Na8Li3InPb4 (P-6m2)

This crystal was built from Na2MgPb (P63/mmc) by replacing 25% of the Mg by In in an ordered pattern, then replacing Mg by Hg, then replacing Hg by Li.

The DFT code relaxed the cell in PBE, with the DFT code's soft PAW datasets, plane waves to 420 eV, Gaussian smearing of 0.1 eV. A copy was also relaxed with the machine-learned potential PET-MAD-S 1.6.

Computing times, on virtual CPUs of a shared Intel Xeon (Granite Rapids) server
Method | k-points | One run
PBE | 7×7×2 | 3.4 min on 1 CPU
PET-MAD-S 1.6 | n/a | under 1 s on 1 CPU
One run is the wall time to compute the 16-atom cell from scratch, at fixed geometry with those k-points, plus any analysis of its bands, orbitals and charges, which differs between methods.

The density of states is a broadened average over interpolated bands, and can be 20% or more from the value at the Fermi level itself.

Property | PBE | PET-MAD-S 1.6
Formation energy (eV/atom) | −0.136 | −0.220
Volume per atom (Å³) | 29.79 | 28.60
Bulk modulus (GPa) | n/a | 19
Density of states within 0.4 eV of E_F (states/eV per atom) | 0.49 | n/a

It has no band gap in PBE, and the states at the Fermi level are mainly Pb p.

At 0 K, PET-MAD-S 1.6 finds it unstable, with imaginary vibration at the zone centre (down to 33i cm⁻¹).

data_Na8Li3InPb4
_symmetry_space_group_name_H-M 'P-6m2'
_symmetry_Int_Tables_number 187
_cell_length_a 5.152
_cell_length_b 5.152
_cell_length_c 20.732
_cell_angle_alpha 90
_cell_angle_beta 90
_cell_angle_gamma 120
loop_
_atom_site_label
_atom_site_fract_x
_atom_site_fract_y
_atom_site_fract_z
Na1 0.6667 0.3333 0.1746
Na2 0.6667 0.3333 0.3369
Na3 0.3333 0.6667 0.0931
Na4 0.3333 0.6667 0.4172
In1 0 0 0
Li1 0 0 0.5
Li2 0 0 0.2518
Pb1 0.6667 0.3333 0
Pb2 0.6667 0.3333 0.5
Pb3 0.3333 0.6667 0.2524